Relaxed structures: TiFe2Sn

One point defect at a time was put into TiFe2Sn: Ti vacancy; Sn vacancy; Fe-on-Sn antisite. The perfect cell has 32 atoms. Its lattice was held, and the atoms relaxed.

TiFe2Sn (Fm-3m), relaxed in PBE (GPAW):
{"group": "Fm-3m", "cell": {"a": 6.041}, "sites": [["Fe", "8c", 0.25, 0.25, 0.25], ["Sn", "4b", 0, 0, 0.5], ["Ti", "4a", 0, 0, 0]]}

A neutral Ti vacancy in TiFe2Sn (Fm-3m), 32-atom cell, spin-polarized, relaxed in PBE (GPAW):
{"group": "Fm-3m", "cell": {"a": 12.083}, "sites": [["Fe", "32f", 0.1245, 0.1245, 0.3755], ["Fe", "32f", 0.1254, 0.1254, 0.1254], ["Sn", "8c", 0.25, 0.25, 0.25], ["Sn", "24e", 0, 0, 0.2469], ["Ti", "4b", 0, 0, 0.5], ["Ti", "24d", 0, 0.25, 0.25]]}

A neutral Sn vacancy in TiFe2Sn (Fm-3m), 32-atom cell, spin-polarized, relaxed in PBE (GPAW):
{"group": "Fm-3m", "cell": {"a": 12.083}, "sites": [["Fe", "32f", 0.1195, 0.1195, 0.3805], ["Fe", "32f", 0.1257, 0.1257, 0.1257], ["Sn", "4a", 0, 0, 0], ["Sn", "24d", 0, 0.25, 0.25], ["Ti", "8c", 0.25, 0.25, 0.25], ["Ti", "24e", 0, 0, 0.2547]]}

A neutral Fe-on-Sn antisite in TiFe2Sn (Fm-3m), 32-atom cell, spin-polarized, relaxed in PBE (GPAW):
{"group": "Fm-3m", "cell": {"a": 12.083}, "sites": [["Fe", "4b", 0, 0, 0.5], ["Fe", "32f", 0.1207, 0.1207, 0.3793], ["Fe", "32f", 0.1257, 0.1257, 0.1257], ["Sn", "4a", 0, 0, 0], ["Sn", "24d", 0, 0.25, 0.25], ["Ti", "8c", 0.25, 0.25, 0.25], ["Ti", "24e", 0, 0, 0.2532]]}
